Crystal record: CaCu6Ge2 (P4/mmm)

This crystal was built from CaCu6Si2 (P4/mmm) by replacing Si by Ge.

We optimised the atoms and lattice with plane-wave r2SCAN in our DFT code, keeping the symmetry. For comparison we relaxed it with the hybrid HSE06 (our DFT code), PBEsol (our DFT code) and the machine-learned potential PET-OMAD-S.

Computing times, on virtual CPUs of a shared AMD EPYC server
Method | k-points | One run
r2SCAN (our DFT code) | 8×8×4 | 72 s on 1 CPU
PBEsol (our DFT code) | 8×8×4 | 48 s on 1 CPU
rMS-RPBEl (VASP) | 8×8×4 | not given
LAK (VASP) | 8×8×4 | not given
HSE06 (our DFT code) | 8×8×4 | 81 s on 8 CPUs
PET-OMAD-S | n/a | under 1 s on 1 CPU
One run is the wall time to compute the 9-atom cell from scratch, at fixed geometry with those k-points, plus any analysis of its bands, orbitals and charges, which differs between methods.

HSE06 tends to make a metal's bands too wide and its moments too large, so a GGA is often nearer to measurement. The density of states is a broadened average over interpolated bands, and can be 20% or more from the value at the Fermi level itself.

The crystal is tetragonal, P4/mmm (No. 123), with a = 4.091 Å, c = 7.916 Å. Its sites are Ge 2h (1/2, 1/2, 0.159); Ca 1a (0, 0, 0); Cu 1b (0, 0, 1/2), 1d (1/2, 1/2, 1/2), 4i (0, 1/2, 0.322).

Property | r2SCAN | HSE06 | PBEsol | PET-OMAD-S
Formation energy (eV/atom) | −0.184 | −0.180 | −0.187 | −0.185
Volume per atom (Å³) | 14.72 | 15.20 | 14.47 | 14.47
Bulk modulus (GPa) | 104 | 92 | 107 | 98
Density of states at E_F (states/eV per atom) | 0.27 | 0.23 | 0.29 | n/a
Shear modulus (GPa) | 44 | n/a | n/a | 37
Debye temperature from elasticity (K) | 337 | n/a | n/a | 309
Highest phonon at Γ (cm⁻¹) | n/a | 240 | 260 | 257

It has no band gap in r2SCAN. It has none in HSE06 either.

At 0 K, PBEsol finds no imaginary vibration at the zone centre.